Computed properties of RuPd5 (P-62m)

This crystal was built from FePd5 (P-62m) by replacing Fe by Ru.

r2SCAN: meta-GGA DFT (our DFT code), gave the structure
HSE06: hybrid DFT (our DFT code), relaxed for itself
PBEsol: plane-wave DFT (our DFT code), relaxed for itself
SevenNet-l3i5: machine-learned potential, relaxed for itself

Computing times, on virtual CPUs of a shared Intel Xeon server
Method | k-points | One run
r2SCAN (our DFT code) | 9×9×9 | 94 s on 1 CPU
PBEsol (our DFT code) | 9×9×9 | 58 s on 1 CPU
rSCAN (VASP) | 9×9×9 | not given
HSE06 (our DFT code) | 7×7×7 | 1.8 min on 4 CPUs
RPA@PBEsol (VASP) | n/a | not given
SevenNet-l3i5 | n/a | under 1 s on 1 CPU
PBEsol+DMFT (w2dynamics) | 12×14×14 | not given
One run is the wall time to compute the 6-atom cell from scratch, at fixed geometry with those k-points, plus any analysis of its bands, orbitals and charges, which differs between methods. The RPA's time for a cell covers about twenty starts of its program, on the primitive cell and several k-meshes, which count as one run. DMFT's k-points and times are for primitive cells, which can have fewer atoms, and one run covers its bands and all the iterations of its loop.

HSE06 tends to make a metal's bands too wide and its moments too large, so a GGA is often nearer to measurement. The density of states is a broadened average over interpolated bands, and can be 20% or more from the value at the Fermi level itself.

The crystal is hexagonal (P-62m). Its primitive cell in extended XYZ format, in Å:
6
Lattice="4.747 0 0 -2.3735 4.111 0 0 0 4.5139" pbc="T T T"
Ru 0 0 0
Pd 2.374 1.37 0
Pd 0 2.741 0
Pd -1.598 2.768 2.257
Pd 3.196 0 2.257
Pd 0.776 1.343 2.257

Property | Method and value
Formation energy (eV/atom) | r2SCAN gives 0.162, HSE06 gives 0.187, PBEsol gives 0.145, SevenNet-l3i5 gives 0.096
Volume per atom (Å³) | r2SCAN gives 14.68, HSE06 gives 14.58, PBEsol gives 14.36, SevenNet-l3i5 gives 15.18
Bulk modulus (GPa) | PBEsol gives 226, SevenNet-l3i5 gives 197
Density of states at E_F (states/eV per atom) | r2SCAN gives 1.84, HSE06 gives 1.16, PBEsol gives 1.87
Shear modulus (GPa) | PBEsol gives 63, SevenNet-l3i5 gives 53
Debye temperature from elasticity (K) | PBEsol gives 314, SevenNet-l3i5 gives 290

It has no band gap in r2SCAN, and the states at the Fermi level are mainly Pd d and Ru d. It has none in HSE06 either. Dynamical mean-field theory (PBEsol+DMFT in w2dynamics; U = 5.1 eV and J = 0.7 eV on Pd d; U = 4.7 eV and J = 0.62 eV on Ru d) describes the paramagnet at 600 K. Such results depend on U and J. The paramagnet is a metal whose quasiparticles are damped, so its mass enhancement is rough. It has a mass enhancement of 1.8 and unscreened d moments of up to 1.3 μB.

At 0 K, r2SCAN finds no imaginary vibration at the zone centre, though HSE06 finds it unstable, with imaginary vibration at the zone centre (down to 288i cm⁻¹). In r2SCAN it is unstable against its elements. The RPA's numerical error is about 5 meV per atom in a crystal with a clear gap and 15 in one without (40 in a magnetic metal), or at times three times that, so it doesn't resolve smaller differences. In RPA@PBEsol (VASP), at the r2SCAN geometry and so with some strain energy, this crystal's formation energy from the elements is 0.110 eV/atom.